Relaxed structures: TlBi2

Films of TlBi2 with (11-20) faces were cut to different thicknesses. Each has the bulk's composition, and bare surfaces. The in-plane lattice was held at the bulk's, and all atoms relaxed.

TlBi2 (P6/mmm), relaxed in PBE (VASP):
{"group": "P6/mmm", "cell": {"a": 5.722, "c": 3.464}, "sites": [["Bi", "2d", "1/3", "2/3", 0.5], ["Tl", "1a", 0, 0, 0]]}

The (11-20) surface of TlBi2 (P6/mmm), 5.8 Å film, relaxed in PBE (VASP):
6
Lattice="3.464 0 0 0 9.911 0 0 0 15.8752" pbc="T T F"
Bi 1.732 1.629 6.645
Bi 1.732 8.282 6.645
Tl 0 4.956 6.664
Tl 0 0 9.211
Bi 1.732 3.327 9.23
Bi 1.732 6.584 9.23

The (11-20) surface of TlBi2 (P6/mmm), 8.6 Å film, relaxed in PBE (VASP):
9
Lattice="3.464 0 0 0 9.911 0 0 0 18.7504" pbc="T T F"
Tl 0 4.956 6.499
Bi 1.732 1.614 6.581
Bi 1.732 8.297 6.581
Tl 0 0 9.375
Bi 1.732 3.199 9.375
Bi 1.732 6.712 9.375
Bi 1.732 1.614 12.17
Bi 1.732 8.297 12.17
Tl 0 4.956 12.251

The (11-20) surface of TlBi2 (P6/mmm), 11.5 Å film, relaxed in PBE (VASP):
12
Lattice="3.464 0 0 0 9.911 0 0 0 21.6256" pbc="T T F"
Tl 0 4.956 6.511
Bi 1.732 1.654 6.58
Bi 1.732 8.257 6.58
Tl 0 0 9.237
Bi 1.732 3.292 9.229
Bi 1.732 6.619 9.229
Bi 1.732 1.664 12.397
Tl 0 4.956 12.389
Bi 1.732 8.247 12.397
Bi 1.732 3.302 15.046
Bi 1.732 6.609 15.046
Tl 0 0 15.114

The (11-20) surface of TlBi2 (P6/mmm), 14.4 Å film, relaxed in PBE (VASP):
15
Lattice="3.464 0 0 0 9.911 0 0 0 24.5009" pbc="T T F"
Tl 0 4.956 6.547
Bi 1.732 1.611 6.566
Bi 1.732 8.3 6.566
Tl 0 0 9.307
Bi 1.732 3.27 9.268
Bi 1.732 6.641 9.268
Bi 1.732 1.632 12.25
Tl 0 4.956 12.25
Bi 1.732 8.279 12.25
Tl 0 0 15.194
Bi 1.732 3.27 15.233
Bi 1.732 6.641 15.233
Bi 1.732 1.611 17.934
Bi 1.732 8.3 17.934
Tl 0 4.956 17.954
